Relaxed structures: YTa7O19

Biaxial strain was applied to YTa7O19 in the (0001) plane. Positive strain is tensile. Indices refer to the conventional cell of the ordered crystal (P-6c2). The atoms and the rest of the lattice relaxed, so that the only stress is the imposed one.

YTa7O19 (P-6c2), relaxed in r2SCAN:
{"group": "P-6c2", "cell": {"a": 6.211, "c": 19.905}, "sites": [["O", "4g", 0, 0, 0.1664], ["O", "4i", "2/3", "1/3", 0.1313], ["O", "6k", 0.3768, 0.0881, 0.25], ["O", "12l", 0.0872, 0.4203, 0.6533], ["O", "12l", 0.2886, 0.0519, 0.0559], ["Ta", "2a", 0, 0, 0], ["Ta", "12l", 0.3332, 0.0267, 0.1557], ["Y", "2e", "2/3", "1/3", 0]]}

YTa7O19 (P-6c2), relaxed in PBEsol:
{"group": "P-6c2", "cell": {"a": 6.194, "c": 19.896}, "sites": [["O", "4g", 0, 0, 0.1674], ["O", "4i", "2/3", "1/3", 0.1301], ["O", "6k", 0.3797, 0.0906, 0.25], ["O", "12l", 0.086, 0.4189, 0.6532], ["O", "12l", 0.2893, 0.053, 0.0559], ["Ta", "2a", 0, 0, 0], ["Ta", "12l", 0.3338, 0.029, 0.1557], ["Y", "2e", "2/3", "1/3", 0]]}

YTa7O19 (P-6c2), +0.5% biaxial strain in the (0001) plane, relaxed in r2SCAN:
{"group": "P-6c2", "cell": {"a": 6.242, "c": 19.852}, "sites": [["O", "4g", 0, 0, 0.1656], ["O", "4i", "2/3", "1/3", 0.1317], ["O", "6k", 0.3752, 0.0881, 0.25], ["O", "12l", 0.0886, 0.4219, 0.6532], ["O", "12l", 0.2885, 0.0524, 0.0558], ["Ta", "2a", 0, 0, 0], ["Ta", "12l", 0.3328, 0.0248, 0.1556], ["Y", "2e", "2/3", "1/3", 0]]}

YTa7O19 (P-6c2), +0.5% biaxial strain in the (0001) plane, relaxed in PBEsol:
{"group": "P-6c2", "cell": {"a": 6.225, "c": 19.846}, "sites": [["O", "4g", 0, 0, 0.1664], ["O", "4i", "2/3", "1/3", 0.1307], ["O", "6k", 0.3779, 0.0906, 0.25], ["O", "12l", 0.0875, 0.4205, 0.6531], ["O", "12l", 0.2892, 0.0538, 0.0558], ["Ta", "2a", 0, 0, 0], ["Ta", "12l", 0.3334, 0.027, 0.1555], ["Y", "2e", "2/3", "1/3", 0]]}

YTa7O19 (P-6c2), +1% biaxial strain in the (0001) plane, relaxed in r2SCAN:
{"group": "P-6c2", "cell": {"a": 6.273, "c": 19.797}, "sites": [["O", "4g", 0, 0, 0.1649], ["O", "4i", "2/3", "1/3", 0.132], ["O", "6k", 0.3738, 0.0879, 0.25], ["O", "12l", 0.0902, 0.4235, 0.6532], ["O", "12l", 0.2882, 0.0527, 0.0557], ["Ta", "2a", 0, 0, 0], ["Ta", "12l", 0.3323, 0.0227, 0.1555], ["Y", "2e", "2/3", "1/3", 0]]}

YTa7O19 (P-6c2), +1% biaxial strain in the (0001) plane, relaxed in PBEsol:
{"group": "P-6c2", "cell": {"a": 6.256, "c": 19.793}, "sites": [["O", "4g", 0, 0, 0.1656], ["O", "4i", "2/3", "1/3", 0.1311], ["O", "6k", 0.3762, 0.0904, 0.25], ["O", "12l", 0.089, 0.4222, 0.653], ["O", "12l", 0.289, 0.0544, 0.0556], ["Ta", "2a", 0, 0, 0], ["Ta", "12l", 0.3329, 0.025, 0.1554], ["Y", "2e", "2/3", "1/3", 0]]}

YTa7O19 (P-6c2), +1.5% biaxial strain in the (0001) plane, relaxed in r2SCAN:
{"group": "P-6c2", "cell": {"a": 6.304, "c": 19.739}, "sites": [["O", "4g", 0, 0, 0.1643], ["O", "4i", "2/3", "1/3", 0.1322], ["O", "6k", 0.3726, 0.0877, 0.25], ["O", "12l", 0.0917, 0.4252, 0.6531], ["O", "12l", 0.2879, 0.0528, 0.0556], ["Ta", "2a", 0, 0, 0], ["Ta", "12l", 0.3318, 0.0206, 0.1553], ["Y", "2e", "2/3", "1/3", 0]]}

YTa7O19 (P-6c2), +1.5% biaxial strain in the (0001) plane, relaxed in PBEsol:
{"group": "P-6c2", "cell": {"a": 6.286, "c": 19.736}, "sites": [["O", "4g", 0, 0, 0.1649], ["O", "4i", "2/3", "1/3", 0.1314], ["O", "6k", 0.3748, 0.0902, 0.25], ["O", "12l", 0.0907, 0.424, 0.6529], ["O", "12l", 0.2888, 0.0547, 0.0555], ["Ta", "2a", 0, 0, 0], ["Ta", "12l", 0.3324, 0.0229, 0.1552], ["Y", "2e", "2/3", "1/3", 0]]}

YTa7O19 (P-6c2), +1.5% biaxial strain in the (0001) plane, other dimensions held, relaxed in r2SCAN:
{"group": "P-6c2", "cell": {"a": 6.304, "c": 19.904}, "sites": [["O", "4g", 0, 0, 0.1645], ["O", "4i", "2/3", "1/3", 0.1333], ["O", "6k", 0.3703, 0.0831, 0.25], ["O", "12l", 0.0914, 0.4247, 0.653], ["O", "12l", 0.2879, 0.055, 0.056], ["Ta", "2a", 0, 0, 0], ["Ta", "12l", 0.3316, 0.0212, 0.1555], ["Y", "2e", "2/3", "1/3", 0]]}

YTa7O19 (P-6c2), +1.5% biaxial strain in the (0001) plane, other dimensions held, relaxed in PBEsol:
{"group": "P-6c2", "cell": {"a": 6.286, "c": 19.896}, "sites": [["O", "4g", 0, 0, 0.1649], ["O", "4i", "2/3", "1/3", 0.1325], ["O", "6k", 0.3722, 0.0856, 0.25], ["O", "12l", 0.0903, 0.4235, 0.6529], ["O", "12l", 0.2888, 0.0568, 0.0559], ["Ta", "2a", 0, 0, 0], ["Ta", "12l", 0.3323, 0.0235, 0.1554], ["Y", "2e", "2/3", "1/3", 0]]}
